Relaxed structures: V3Ga

Biaxial strain was applied to V3Ga in the (001) plane. Positive strain is tensile. The atoms and the rest of the lattice relaxed, so that the only stress is the imposed one.

V3Ga (Pm-3n), -1% biaxial strain in the (001) plane, spin-polarized, relaxed in PBE (VASP):
{"group": "P4_2/mmc", "cell": {"a": 4.739, "c": 4.847}, "sites": [["Ga", "2c", 0, 0.5, 0], ["V", "2e", 0, 0, 0.25], ["V", "4k", 0.2445, 0.5, 0.5]]}

V3Ga (Pm-3n), +1% biaxial strain in the (001) plane, spin-polarized, relaxed in PBE (VASP):
{"group": "P4_2/mmc", "cell": {"a": 4.835, "c": 4.724}, "sites": [["Ga", "2c", 0, 0.5, 0], ["V", "2e", 0, 0, 0.25], ["V", "4k", 0.2563, 0.5, 0.5]]}

V3Ga (Pm-3n), +2% biaxial strain in the (001) plane, spin-polarized, relaxed in PBE (VASP):
{"group": "P4_2/mmc", "cell": {"a": 4.882, "c": 4.675}, "sites": [["Ga", "2c", 0, 0.5, 0], ["V", "2e", 0, 0, 0.25], ["V", "4k", 0.2611, 0.5, 0.5]]}

V3Ga (Pm-3n), +2% biaxial strain in the (001) plane, other dimensions held, spin-polarized, relaxed in PBE (VASP):
{"group": "P4_2/mmc", "cell": {"a": 4.882, "c": 4.787}, "sites": [["Ga", "2c", 0, 0.5, 0], ["V", "2e", 0, 0, 0.25], ["V", "4k", 0.2557, 0.5, 0.5]]}
